Crystal record: CdTe2 (Pa-3)

CdTe2 was modelled from CdS2 (Pa-3) by replacing S by Te.

Method
The geometry is from PBEsol (VASP, 520 eV cutoff) under symmetry constraints. Single-point runs followed with the hybrid HSE06@PBE (GPAW). Values from the machine-learned potential MACE-MPA-0+D3(BJ) follow a separate relaxation.

Computing times, on virtual CPUs of a shared Intel Xeon server
Method | k-points | One run
PBEsol (VASP) | 4×4×4 | not given
rSCAN (VASP) | 4×4×4 | not given
HSE06@PBE (GPAW) | 2×2×2 | 2.1 min on 4 CPUs
MACE-MPA-0+D3(BJ) | n/a | under 1 s on 1 CPU
One run is the wall time to compute the 12-atom cell from scratch, at fixed geometry with those k-points, plus any analysis of its bands, orbitals and charges, which differs between methods.

Spin-orbit coupling is left out of the properties listed below, though the crystal holds Te.

Structure
The crystal is cubic (Pa-3). Its primitive cell in extended XYZ format, in Å:
12
Lattice="4.1114 -2.9072 -5.0354 4.1114 5.8144 0 4.1114 -2.9072 5.0354" pbc="T T T"
Te 5.706 3.709 1.389
Te 5.706 -0.652 -3.907
Te 5.706 -3.057 2.518
Te 7.55 0 0
Te 6.628 -3.709 -1.389
Te 6.628 0.652 3.907
Te 6.628 3.057 -2.518
Te 4.785 0 0
Cd 4.111 1.454 -2.518
Cd 4.111 -2.907 0
Cd 4.111 1.454 2.518
Cd 0 0 0

Properties
Property | Method and value
Band gap (eV) | PBEsol gives 0.32, HSE06@PBE gives 0.96
Formation energy (eV/atom) | PBEsol gives −0.180, MACE-MPA-0+D3(BJ) gives −0.211
Volume per atom (Å³) | PBEsol gives 30.09, MACE-MPA-0+D3(BJ) gives 30.32
Bulk modulus (GPa) | PBEsol gives 46, MACE-MPA-0+D3(BJ) gives 42
Harmonic-mean electron mass (m_e) | PBEsol gives 0.219

In PBEsol the gap is indirect; the valence edge is mainly Te p; the conduction edge is mainly Te p and Cd s.

Experiment
The measured band gap is 1.08 eV (quoted by Ruhr-Universität Bochum MDI database, 2023; on deposited layers), while HSE06@PBE gives 0.96 eV.

Stability
At 0 K, PBEsol finds no imaginary vibration at the zone centre.